Relaxed structures: MgSiO3

A uniaxial stress strained MgSiO3 along [1-100]. Positive strain is tensile. Indices refer to the conventional cell of the ordered crystal (R32). The atoms and the rest of the lattice relaxed, so that the only stress is the imposed one.

MgSiO3 (R32), -2.4% uniaxial strain along [1-100], relaxed in PBE (VASP):
{"group": "C2", "cell": {"a": 8.275, "b": 4.939, "c": 5.13, "beta": 122.71}, "sites": [["Mg", "4c", 0.1033, 0.5037, 0.8185], ["O", "2a", 0, 0.2709, 0], ["O", "2b", 0, 0.1492, 0.5], ["O", "4c", 0.1389, 0.8634, 0.0005], ["O", "4c", 0.173, 0.6725, 0.498], ["Si", "4c", 0.0974, 0.0004, 0.2939]]}

MgSiO3 (R32), -1.2% uniaxial strain along [1-100], relaxed in PBE (VASP):
{"group": "C2", "cell": {"a": 8.376, "b": 4.917, "c": 5.138, "beta": 123.02}, "sites": [["Mg", "4c", 0.1051, 0.5019, 0.8197], ["O", "2a", 0, 0.2722, 0], ["O", "2b", 0, 0.1504, 0.5], ["O", "4c", 0.1378, 0.8634, 0.0003], ["O", "4c", 0.1735, 0.6733, 0.4989], ["Si", "4c", 0.0978, 0.0002, 0.2944]]}

MgSiO3 (R32), +1.2% uniaxial strain along [1-100], relaxed in PBE (VASP):
{"group": "C2", "cell": {"a": 8.58, "b": 4.873, "c": 5.154, "beta": 123.58}, "sites": [["Mg", "4c", 0.109, 0.498, 0.8225], ["O", "2a", 0, 0.2745, 0], ["O", "2b", 0, 0.153, 0.5], ["O", "4c", 0.1356, 0.8631, 0.9996], ["O", "4c", 0.175, 0.6753, 0.5014], ["Si", "4c", 0.0987, 0.9999, 0.2952]]}

MgSiO3 (R32), +2.4% uniaxial strain along [1-100], relaxed in PBE (VASP):
{"group": "C2", "cell": {"a": 8.682, "b": 4.851, "c": 5.161, "beta": 123.82}, "sites": [["Mg", "4c", 0.111, 0.4959, 0.824], ["O", "2a", 0, 0.2757, 0], ["O", "2b", 0, 0.1544, 0.5], ["O", "4c", 0.1344, 0.8628, 0.9991], ["O", "4c", 0.176, 0.6766, 0.5032], ["Si", "4c", 0.0992, 0.9997, 0.2954]]}

MgSiO3 (R32), +2.4% uniaxial strain along [1-100], other dimensions held, relaxed in PBE (VASP):
{"group": "C2", "cell": {"a": 8.681, "b": 4.895, "c": 5.182, "beta": 123.95}, "sites": [["Mg", "4c", 0.1103, 0.4969, 0.8249], ["O", "2a", 0, 0.274, 0], ["O", "2b", 0, 0.1533, 0.5], ["O", "4c", 0.1346, 0.8633, 0.9995], ["O", "4c", 0.1757, 0.6763, 0.502], ["Si", "4c", 0.0989, 0.9997, 0.2954]]}
